Crystal record: HIrS2 (P3m1)

The starting structure is a calculated one from the Alexandria database (agm003078205).

HSE06: hybrid DFT (VASP), gave the structure
r2SCAN: meta-GGA DFT (VASP), relaxed for itself
PBEsol+SOC: plane-wave DFT (GPAW), at the HSE06 geometry
RPA@r2SCAN: random-phase approximation (VASP), at the HSE06 geometry

Computing times, on virtual CPUs of a shared Intel Xeon server
Method | k-points | One run
HSE06 (VASP) | 6×6×4 | not given
r2SCAN (VASP) | 9×9×5 | not given
PBEsol+SOC (GPAW) | 9×9×5 | 77 s on 2 CPUs
rSCAN (Quantum ESPRESSO) | 9×9×5 | not given
TASK (VASP) | 9×9×5 | not given
DSH (VASP) | 5×5×3 | not given
G0W0@r2SCAN (VASP) | 5×5×3 | not given
evGW0@r2SCAN (VASP) | 4×4×2 | not given
RPA@r2SCAN (VASP) | n/a | not given
One run is the wall time to compute the 4-atom cell from scratch, at fixed geometry with those k-points, plus any analysis of its bands, orbitals and charges, which differs between methods. One run of DSH (VASP) leaves out the run for its permittivity. Semilocal runs correct the energies, forces and stresses of HSE06 (VASP) for a coarse k-mesh, and a single run's time leaves them out. The RPA's time for a cell covers about twenty starts of its program, on the primitive cell and several k-meshes, which count as one run.

The formation energy's elemental references include the S8 molecule. The RPA's numerical error is about 5 meV per atom in a crystal with a clear gap and 15 in one without, or at times three times that, so it doesn't resolve smaller differences.

Trigonal, P3m1 (No. 156), with a = 3.617 Å, c = 5.718 Å
H 1b (1/3, 2/3, 0.417)
S 1b (1/3, 2/3, 0.181), 1c (2/3, 1/3, 0.791)
Ir 1a (0, 0, 0.001)

Ir has 6 S at 2.33 to 2.41 Å.

Property | Method and value
Band gap (eV) | HSE06 gives 2.67, r2SCAN gives 1.72, PBEsol+SOC gives 1.35
Formation energy (eV/atom) | HSE06 gives −0.428, r2SCAN gives −0.369, RPA@r2SCAN gives −0.350
Volume per atom (Å³) | HSE06 gives 16.19, r2SCAN gives 15.74
Harmonic-mean electron mass (m_e) | r2SCAN gives 0.463, PBEsol+SOC gives 0.479
Harmonic-mean hole mass (m_e) | r2SCAN gives 0.84

In HSE06 the gap is indirect. The self-consistent evGW0@r2SCAN in the program VASP gives a band gap of 2.56 eV.

At 0 K, PBEsol in the program Quantum ESPRESSO finds no imaginary vibration at the zone centre, though the machine-learned potential PET-OMat-S finds a vibration that is very soft or unstable.